Relaxed structures: Tl2TeCl6

Superlattices of Tl2TeCl6 and K2TeCl6 were built with (111) interfaces. Each has n planes of Tl and then n of K, and n was varied. Each stands free: its atoms and lattice relaxed, so the two kinds of layer share one in-plane lattice. The two pure crystals are given unstrained, in the same structure.

Tl2TeCl6 (Fm-3m), unstable to distortion according to a learned potential, relaxed in r2SCAN (VASP):
{"group": "Fm-3m", "cell": {"a": 10.129}, "sites": [["Cl", "24e", 0, 0, 0.2509], ["Te", "4a", 0, 0, 0], ["Tl", "8c", 0.25, 0.25, 0.25]]}

KTlTeCl6 (F-43m), 1 + 1 superlattice, unstable to distortion according to a learned potential, relaxed in LDA (GPAW):
{"group": "F-43m", "cell": {"a": 9.727}, "sites": [["Cl", "24f", 0, 0, 0.2576], ["K", "4c", 0.25, 0.25, 0.25], ["Te", "4a", 0, 0, 0], ["Tl", "4d", 0.25, 0.25, 0.75]]}

KTlTeCl6 (F-43m), 1 + 1 superlattice, unstable to distortion according to a learned potential, relaxed in r2SCAN (VASP):
{"group": "F-43m", "cell": {"a": 10.134}, "sites": [["Cl", "24f", 0, 0, 0.2507], ["K", "4d", 0.25, 0.25, 0.75], ["Te", "4a", 0, 0, 0], ["Tl", "4c", 0.25, 0.25, 0.25]]}

KTlTeCl6 (R-3m), 2 + 2 superlattice, unstable to distortion according to a learned potential, relaxed in r2SCAN (VASP):
{"group": "R-3m", "cell": {"a": 7.166, "c": 35.127}, "sites": [["Cl", "18h", 0.0006, 0.5003, 0.3752], ["Cl", "18h", 0.0012, 0.5006, 0.875], ["K", "6c", 0, 0, 0.1249], ["Te", "3a", 0, 0, 0], ["Te", "3b", 0, 0, 0.5], ["Tl", "6c", 0, 0, 0.3747]]}
